Computed properties of Zr2Mn2Co2SnPb (Pmn21)

Zr2Mn2Co2SnPb was built from TiMnCoSn (F-43m) by replacing Ti by Zr, then making a 2 + 2 superlattice of Sn and Pb (110) planes.

How was it computed?
r2SCAN: meta-GGA DFT (our DFT code), gave the structure
PBEsol: plane-wave DFT (our DFT code), relaxed for itself
PET-OMat-S: machine-learned potential, relaxed for itself

Computing times, on virtual CPUs of a shared AMD EPYC server
Method | k-points | One run
r2SCAN (our DFT code) | 7×5×4 | 3 min on 4 CPUs
r2SCAN (VASP) | 7×5×4 | not given
PBEsol (our DFT code) | 7×5×4 | 3.7 min on 2 CPUs
r2SCAN+rVV10 (our DFT code) | 7×5×4 | 4.6 min on 2 CPUs
HSE06 (our DFT code) | 4×3×2 | 8.1 min on 4 CPUs
PET-OMat-S | n/a | under 1 s on 1 CPU
PBEsol+DMFT (w2dynamics) | 8×6×4 | not given
One run is the wall time to compute the 16-atom cell from scratch, at fixed geometry with those k-points, plus any analysis of its bands, orbitals and charges, which differs between methods. DMFT's k-points and times are for primitive cells, which can have fewer atoms, and one run covers its bands and all the iterations of its loop.

r2SCAN tends to overstate a metal's moments. The formation energy's elemental references include antiferromagnetic fcc Mn. The spins were started parallel, and another order may lie lower.

Where are the atoms?
The crystal is orthorhombic (Pmn21). Its primitive cell in fractional coordinates:
a, b, c = 4.589, 6.428, 9.162 Å; α, β, γ = 90°, 90°, 90°
Zr 0 0.0022 0.0022
Zr 0 0.9965 0.4986
Zr 0.5 0.4965 0.2514
Zr 0.5 0.5022 0.7478
Mn 0.5 0.7578 0.0045
Mn 0.5 0.7425 0.4999
Mn 0 0.2425 0.2501
Mn 0 0.2578 0.7455
Co 0.5 0.2428 0.0115
Co 0.5 0.2582 0.4944
Co 0 0.7582 0.2556
Co 0 0.7428 0.7385
Pb 0 0.5026 0.0006
Pb 0.5 0.0026 0.7494
Sn 0 0.4973 0.4952
Sn 0.5 0.9973 0.2548

What is known of its stability?
At 0 K, PET-OMat-S finds no imaginary vibration in a supercell of 64 atoms.

What does the calculation predict?
Formation energy (eV/atom): r2SCAN gives −0.089, PBEsol gives −0.059, PET-OMat-S gives −0.056
Spin moment per atom (μB): r2SCAN gives 1.13, PBEsol gives 0.38
Volume per atom (Å³): r2SCAN gives 16.89, PBEsol gives 15.47, PET-OMat-S gives 15.76
Bulk modulus (GPa): PET-OMat-S gives 142

It has no band gap in r2SCAN, and the states at the Fermi level are mainly Mn d and Co d. Dynamical mean-field theory (PBEsol+DMFT in w2dynamics; U = 7.3 eV and J = 0.88 eV on Co d; U = 6 eV and J = 0.76 eV on Mn d) describes the paramagnet at 600 K. Such results depend on U and J. The paramagnet is a bad metal, in which d electrons of Mn scatter too strongly to form quasiparticles, so it has no mass enhancement. It has unscreened d moments of up to 3.0 μB.